Magnetic moments of Mg16EuAl12 (I-43m)

The starting structure is Materials Project mp-1183991.

Method
VASP relaxed the atoms and the lattice in PBE+U, with PBE PAW potentials (Mg, Al, Eu), a 520 eV cutoff, Gaussian smearing of 0.1 eV, U = 6 eV on Eu f and 4×4×4 k-points along the computed cell's own vectors. The spins are collinear and spin–orbit coupling is left out, so no moment has an orbital part. An atom's moment is the part within a sphere round it, so the atoms' moments needn't add up to the cell's.

Computing times, on virtual CPUs of a shared server
Method | k-points | Work | Runs | Total CPU time
PBE+U (VASP) | 4×4×4 | 1 cell of 29 atoms, relaxed | 2 | 97 min
A total includes any relaxation, mostly from another method's geometry, and further runs for band edges, spin states, other properties or references, whose cells and meshes can differ.

The PBE+U formation energy is against the pure elements, each relaxed by the same method, and has no fitted corrections. In a test on known compounds, such values lay typically 0.05 eV per atom from measured enthalpies, and over 0.18 in one case of ten. It doesn't show whether the crystal is stable against other compounds.

Structure
The crystal is cubic, I-43m (No. 217), with a = 10.578 Å. These and the sites are of the conventional cell, and the computed one has 29 atoms.

Element | Site | Position | Spin moment in PBE+U (μB)
Mg | 8c | 0.3200, 0.3200, 0.3200 | 0.00
Mg | 24g | 0.0393, 0.3584, 0.3584 | 0.00
Al | 24g | 0.0915, 0.0915, 0.2792 | 0.00
Eu | 2a | 0, 0, 0 | 6.70

Results
Property | Method and value
Net spin moment of the 29-atom cell | PBE+U gives 7.13 μB
Formation energy | PBE+U gives −0.059 eV/atom
Volume | PBE+U gives 20.41 Å³ per atom

In PBE+U the state given has parallel spins, and no gap or one of under 0.1 eV. Its spins started with sizes of 7 μB on Eu. The crystal was relaxed from a start with parallel spins. No other order was tried, so the true one is left open. The relaxation kept the symmetry of the atoms and their starting spins. Any distortions of under 0.02 Å were then averaged out.